Relaxed structures: In2GaAlSb4

One point defect at a time was put into In2GaAlSb4: Al-on-Ga antisite; Sb vacancy (next to 1 Ga and 3 In); Sb interstitial. The perfect cell has 32 atoms. Its lattice was held, and the atoms relaxed.

In2GaAlSb4 (Pm), relaxed in PBE (VASP):
{"group": "Pm", "cell": {"a": 7.861, "b": 4.551, "c": 7.882, "beta": 109.32}, "sites": [["Al", "1a", 0.4996, 0, 0.4989], ["Ga", "1b", 0, 0.5, 0.4997], ["In", "1a", 0.001, 0, 0.0024], ["In", "1b", 0.5011, 0.5, 0.0021], ["Sb", "1a", 0.1286, 0, 0.3873], ["Sb", "1a", 0.6203, 0, 0.8607], ["Sb", "1b", 0.1204, 0.5, 0.8615], ["Sb", "1b", 0.6289, 0.5, 0.3873]]}

A neutral Al-on-Ga antisite in In2GaAlSb4 (Pm), 32-atom cell, relaxed in PBE (VASP):
32
Lattice="5.2685 0 7.4284 -2.6139 9.1016 7.414 -2.6139 -9.1016 7.414" pbc="T T T"
Sb 0.105 0.001 2.816
Sb -1.207 -2.276 6.523
Sb 2.552 -0.001 6.47
Sb -1.208 2.275 6.523
Ga 1.33 -2.274 7.421
In 5.252 0.001 7.42
Ga 1.329 2.275 7.422
Sb 1.244 -6.826 10.176
Sb -2.509 -4.551 10.23
Sb 1.245 -2.275 10.174
Sb -2.51 0 10.23
Sb 1.244 2.275 10.174
Sb -2.51 4.551 10.23
Sb 1.245 6.826 10.174
Al 0.027 -4.55 11.132
In 3.947 -2.274 11.126
Al 0.027 -0.001 11.131
In 3.947 2.275 11.127
Al 0.027 4.552 11.131
Sb -0.062 -4.55 13.884
Sb -3.821 -2.275 13.937
Sb -0.062 -0.001 13.882
Sb -3.817 2.275 13.939
Sb -0.062 4.552 13.882
In 2.638 -4.551 14.834
Ga -1.284 -2.277 14.835
In 2.639 -0.001 14.834
Al -1.279 2.275 14.839
In 2.639 4.552 14.834
In 1.334 -2.276 18.54
Al -2.586 -0.001 18.546
In 1.334 2.275 18.543

A neutral Sb vacancy (next to 1 Ga and 3 In) in In2GaAlSb4 (Pm), 32-atom cell, spin-polarized, relaxed in PBE (VASP):
31
Lattice="5.2685 0 7.4284 -2.6139 9.1016 7.414 -2.6139 -9.1016 7.414" pbc="T T T"
In -0.012 0.027 0.171
Sb -0.029 0.16 3.043
In -1.265 -2.359 3.606
Al 2.591 0.03 3.714
In -1.508 2.275 4.605
Sb -1.23 -2.295 6.477
Sb 2.573 -0.054 6.496
Ga 1.292 -2.324 7.45
In -2.626 -4.578 7.585
Ga 1.864 2.275 7.686
Sb -2.496 0.068 9.913
Sb -2.496 4.483 9.913
Sb 1.233 -6.826 10.15
Sb 1.228 -2.305 10.193
Sb 1.228 6.856 10.193
Sb 1.307 2.275 10.334
Sb -2.643 -4.711 10.457
In -3.879 -2.192 11.02
Al -0.023 -4.581 11.128
Al -0.054 -0.007 11.05
Al -0.054 4.558 11.05
Sb -0.098 0.021 13.8
Sb -0.098 4.529 13.8
Sb -0.041 -4.496 13.91
Sb -3.844 -2.256 13.891
Sb -3.861 2.275 13.893
In 2.757 0.279 14.412
In 2.757 4.272 14.412
Ga -1.325 2.275 14.792
Ga -1.322 -2.227 14.864
In 1.359 2.275 18.461

A neutral Sb interstitial in In2GaAlSb4 (Pm), 32-atom cell, relaxed in PBE (VASP):
33
Lattice="5.2685 0 7.4284 -2.6139 9.1016 7.414 -2.6139 -9.1016 7.414" pbc="T T T"
Sb 0.12 -0.026 2.874
In -1.294 2.249 3.756
Al 2.546 0.151 4
Sb -1.171 -2.231 6.548
Sb -1.165 2.4 6.571
Sb 2.465 0.154 6.694
In -2.527 0.075 7.393
Ga 1.343 -2.221 7.485
In 5.205 0.046 7.483
Ga 1.339 2.504 7.529
Sb 0.483 5.856 8.825
Sb -2.521 -4.611 10.141
Sb 1.257 -2.262 10.186
Sb -2.481 0.057 10.212
Sb 1.279 2.392 10.244
Sb -2.51 4.549 10.289
Al 0.064 -4.613 10.884
Al 0.088 0.064 11.007
In -3.755 -2.281 11.109
In 3.942 -2.287 11.168
Sb 1.278 6.918 11.324
Al -0.056 4.477 11.437
Sb 0.074 -4.629 13.561
Sb 0.099 0.196 13.711
Sb -3.834 2.254 13.947
Sb -3.838 -2.229 13.995
Sb -0.188 4.482 14.116
Ga -0.826 -2.208 14.273
In 2.671 -4.521 14.75
Ga -1.342 2.18 14.905
In 2.555 4.59 14.87
Sb -1.368 2.166 17.586
In 1.312 2.284 18.562
